Relaxed structures: Ga2AlBAs4

One point defect at a time was put into Ga2AlBAs4: As vacancy; B-on-As antisite. The perfect cell has 64 atoms. Its lattice was held, and the atoms relaxed.

Ga2AlBAs4 (P-42m), relaxed in PBEsol:
{"group": "P-42m", "cell": {"a": 5.461, "c": 5.409}, "sites": [["Al", "1d", 0.5, 0.5, 0], ["As", "4n", 0.2278, 0.2278, 0.773], ["B", "1a", 0, 0, 0], ["Ga", "2f", 0, 0.5, 0.5]]}

A neutral As vacancy in Ga2AlBAs4 (P-42m), 64-atom cell, relaxed in r2SCAN:
63
Lattice="0 10.9399 0 -10.9399 0 0 5.4699 5.4699 10.8592" pbc="T T T"
B -10.911 0.029 0.023
Al -2.717 2.751 0.029
Al -8.189 8.223 0.029
Al -7.974 2.966 0.584
As -4.253 1.288 1.24
As -1.219 4.214 1.241
As -9.652 6.687 1.24
As -4.185 6.754 1.214
As -6.726 9.721 1.241
As -9.657 1.282 1.293
As -1.229 9.711 1.26
Ga -5.841 2.735 2.496
Ga -8.205 5.099 2.496
Ga -2.75 5.408 2.699
Ga -5.532 8.189 2.699
Ga 0.011 8.168 2.721
Ga -2.772 10.951 2.721
Ga -0.022 2.709 2.764
Ga -8.231 10.918 2.764
As -4.37 4.149 4.046
As -6.791 6.57 4.046
As 1.209 4.21 4.226
As -1.283 6.699 4.179
As 1.239 9.645 4.22
As -4.241 9.657 4.179
As -6.73 12.149 4.226
As -1.294 12.179 4.22
Al -2.822 2.747 5.386
B -5.502 5.438 5.362
Al -8.193 8.118 5.386
Al -2.755 8.185 5.42
B -0.021 10.918 5.44
Al 2.714 13.654 5.422
B -0.036 5.472 5.451
B -5.468 10.904 5.451
As -4.239 6.701 6.643
As -6.734 4.205 6.65
As -1.335 4.263 6.672
As 1.231 6.721 6.689
As -6.677 9.605 6.672
As -1.271 9.669 6.665
As -4.219 12.171 6.689
As 1.235 12.175 6.669
Ga 2.753 5.48 8.14
Ga 2.795 10.943 8.08
Ga -5.46 13.693 8.14
Ga 0.003 13.735 8.08
Ga -2.742 5.567 8.22
Ga -5.373 8.198 8.22
Ga -0.035 8.215 8.166
Ga -2.725 10.905 8.166
As 4.234 6.732 9.64
As 1.282 9.718 9.602
As -1.222 12.221 9.602
As 4.24 12.183 9.608
As -4.208 15.174 9.64
As 1.243 15.18 9.608
As -1.289 6.87 9.774
As -4.07 9.651 9.774
B 0.35 11.29 10.517
Al 2.784 13.724 10.826
B 0.006 5.517 10.852
B -5.422 10.946 10.852

A neutral As vacancy in Ga2AlBAs4 (P-42m), 64-atom cell, relaxed in PBEsol:
63
Lattice="0 10.9219 0 -10.9219 0 0 5.4609 5.4609 10.8178" pbc="T T T"
B -10.891 0.03 0.022
Al -2.711 2.746 0.03
Al -8.176 8.211 0.03
Al -7.951 2.971 0.591
As -4.26 1.289 1.235
As -1.205 4.214 1.23
As -9.633 6.662 1.235
As -4.183 6.739 1.214
As -6.708 9.717 1.23
As -9.643 1.279 1.273
As -1.217 9.705 1.25
Ga -5.853 2.746 2.479
Ga -8.176 5.069 2.479
Ga -2.745 5.396 2.69
Ga -5.526 8.177 2.69
Ga 0.016 8.153 2.71
Ga -2.769 10.937 2.71
Ga -0.016 2.706 2.752
Ga -8.216 10.906 2.752
As -4.379 4.145 4.027
As -6.777 6.543 4.027
As 1.204 4.215 4.216
As -1.273 6.68 4.168
As -4.242 9.649 4.168
As 1.232 9.639 4.21
As -6.707 12.126 4.216
As -1.283 12.154 4.21
B -5.493 5.429 5.341
Al -2.821 2.747 5.36
B -0.034 5.468 5.432
Al -8.175 8.101 5.36
Al -2.75 8.172 5.399
B -5.454 10.887 5.432
B -0.02 10.902 5.419
Al 2.708 13.63 5.401
As -6.718 4.204 6.617
As -1.331 4.269 6.638
As -4.242 6.68 6.607
As -6.653 9.591 6.638
As -1.262 9.66 6.633
As 1.224 12.146 6.643
As 1.221 6.705 6.659
As -4.217 12.143 6.659
Ga 2.79 10.918 8.048
Ga -0.004 13.712 8.048
Ga 2.748 5.468 8.109
Ga -0.036 8.201 8.135
Ga -2.721 10.886 8.135
Ga -5.454 13.67 8.109
Ga -2.739 5.563 8.191
Ga -5.359 8.183 8.191
As 4.234 6.712 9.609
As 1.273 9.702 9.571
As -1.22 12.195 9.571
As 4.239 12.151 9.579
As -4.21 15.156 9.609
As 1.229 15.161 9.579
As -1.288 6.86 9.748
As -4.062 9.634 9.748
B 0.346 11.268 10.482
B 0.003 5.511 10.81
B -5.411 10.925 10.81
Al 2.779 13.701 10.786

A neutral B-on-As antisite in Ga2AlBAs4 (P-42m), 64-atom cell, relaxed in r2SCAN:
64
Lattice="0 10.9399 0 -10.9399 0 0 5.4699 5.4699 10.8592" pbc="T T T"
B -10.916 0.023 -0.001
B -5.468 0.006 0.003
Al -2.745 2.726 0.002
B -10.934 5.472 0.003
Al -8.213 8.195 0.002
Al -2.753 8.187 0.015
Al -8.028 2.911 0.213
B -5.635 5.305 0.171
As -9.64 1.3 1.229
As -4.248 1.271 1.249
As -1.258 4.212 1.244
B -6.635 4.304 1.206
As -9.669 6.692 1.249
As -6.728 9.682 1.244
As -1.247 9.693 1.238
As -4.247 6.693 1.25
Ga -5.662 2.897 2.489
Ga -8.043 5.277 2.489
Ga 0.018 2.739 2.72
Ga -2.75 5.466 2.72
Ga -5.474 8.19 2.72
Ga 0.016 8.194 2.715
Ga -8.201 10.958 2.72
Ga -2.746 10.956 2.715
As -4.27 4.196 4.144
As 1.303 4.243 4.14
As -6.743 6.67 4.144
As -6.697 12.243 4.14
As -1.25 6.718 4.191
As -4.222 9.69 4.191
As 1.257 9.687 4.193
As -1.253 12.197 4.193
Al -8.212 2.728 5.403
Al -2.758 2.742 5.412
B -5.481 5.459 5.398
B 0.021 5.466 5.413
Al -8.198 8.182 5.412
Al -2.732 8.208 5.427
B -0.003 10.937 5.437
B -5.474 10.961 5.413
As -6.731 4.209 6.66
As -1.256 4.225 6.669
As -4.217 6.722 6.661
As 1.255 6.717 6.669
As -6.715 9.684 6.669
As -1.255 9.685 6.681
As -4.223 12.195 6.669
As 1.249 12.189 6.67
Ga 2.739 5.46 8.15
Ga -5.479 13.679 8.15
Ga -2.732 5.499 8.161
Ga -5.441 8.208 8.161
Ga 0.004 8.197 8.166
Ga -2.742 10.944 8.166
Ga 2.705 10.918 8.165
Ga -0.021 13.645 8.165
As 4.226 6.725 9.623
As 4.209 12.185 9.621
As 1.245 15.149 9.621
As -4.215 15.166 9.623
As -1.265 6.768 9.679
As -4.172 9.675 9.679
As 1.218 9.675 9.66
As -1.265 12.158 9.66

A neutral B-on-As antisite in Ga2AlBAs4 (P-42m), 64-atom cell, relaxed in PBEsol:
64
Lattice="0 10.9219 0 -10.9219 0 0 5.4609 5.4609 10.8178" pbc="T T T"
B -10.895 0.027 0
B -5.462 0.006 0.001
Al -2.743 2.721 0.004
B -10.916 5.46 0.001
Al -8.201 8.178 0.004
Al -2.75 8.172 0.018
Al -7.999 2.923 0.221
B -5.624 5.298 0.168
As -9.623 1.299 1.211
As -4.254 1.265 1.244
As -1.249 4.21 1.235
B -6.621 4.301 1.196
As -9.657 6.668 1.244
As -4.253 6.669 1.237
As -6.712 9.673 1.235
As -1.236 9.686 1.225
Ga -5.663 2.903 2.475
Ga -8.019 5.259 2.475
Ga 0.023 2.735 2.708
Ga -2.748 5.455 2.71
Ga -5.467 8.174 2.71
Ga 0.017 8.181 2.703
Ga -8.187 10.945 2.708
Ga -2.74 10.939 2.703
As -4.274 4.19 4.132
As 1.3 4.249 4.126
As -6.732 6.648 4.132
As -6.673 12.222 4.126
As -1.241 6.699 4.179
As -4.223 9.681 4.179
As 1.25 9.679 4.182
As -1.243 12.171 4.182
Al -8.2 2.721 5.38
Al -2.752 2.74 5.391
B -5.473 5.449 5.379
B 0.023 5.457 5.39
Al -8.182 8.17 5.391
Al -2.729 8.193 5.406
B -5.465 10.945 5.39
B -0.003 10.919 5.416
As -6.714 4.208 6.629
As -1.244 4.226 6.639
As -4.22 6.702 6.628
As 1.247 6.701 6.64
As -6.696 9.678 6.639
As -4.221 12.169 6.64
As 1.239 12.161 6.641
As -1.247 9.675 6.651
Ga -2.727 5.49 8.127
Ga 2.733 5.451 8.12
Ga -5.432 8.195 8.127
Ga 0.002 8.182 8.137
Ga -2.74 10.924 8.137
Ga 2.699 10.899 8.136
Ga -0.023 13.621 8.136
Ga -5.471 13.655 8.12
As 4.225 6.709 9.591
As -1.264 6.751 9.65
As -4.171 9.658 9.65
As 1.204 9.669 9.634
As -1.253 12.126 9.634
As 4.208 12.157 9.591
As -4.213 15.147 9.591
As 1.235 15.13 9.591
